Computed properties of Cs4AlNbBr12 (R-3m)

This crystal was built from Cs4InNbBr12 (R-3m; itself made from Cs2SnCl6 by substitution) by replacing In by Al.

PBE: plane-wave DFT (VASP), gave the structure
HSE06@PBE: hybrid DFT (GPAW), at the PBE geometry
SevenNet-l3i5: machine-learned potential, relaxed for itself

Computing times, on virtual CPUs of a shared server
Method | k-points | One run
PBE (VASP) | 3×3×3 | not given
HSE06@PBE (GPAW) | 2×2×2 | 5.2 min on 6 CPUs
SevenNet-l3i5 | n/a | under 1 s on 1 CPU
One run is the wall time to compute the 18-atom cell from scratch, at fixed geometry with those k-points, plus any analysis of its bands, orbitals and charges, which differs between methods.

The formation energy's elemental references include the Br2 molecule.

Method | Band gap (eV) | Formation energy (eV/atom) | Volume per atom (Å³) | Bulk modulus (GPa)
PBE | 0.29 | −1.480 | 39.11 | n/a
HSE06@PBE | 1.73 | n/a | n/a | n/a
SevenNet-l3i5 | n/a | −1.483 | 40.24 | 7

The PBE gap is so narrow that the bands may be crossed or inverted. Local-orbital optB88-vdW in the program CP2K disagrees on the volume per atom, giving 34.29 Å³.

At 0 K, SevenNet-l3i5 finds no imaginary vibration in a supercell of 72 atoms.

The crystal is trigonal, R-3m (No. 166, hexagonal axes), with a = 7.906 Å, c = 39.017 Å. Its sites are Br 18h (0.3036, 0.1518, 0.0379), 18h (0.0294, 0.5147, 0.1290); Nb 3b (0, 0, 1/2); Al 3a (0, 0, 0); Cs 6c (0, 0, 0.3648), 6c (0, 0, 0.1123). Nb has 6 Br at 2.55 Å; Al has 6 Br at 2.55 Å.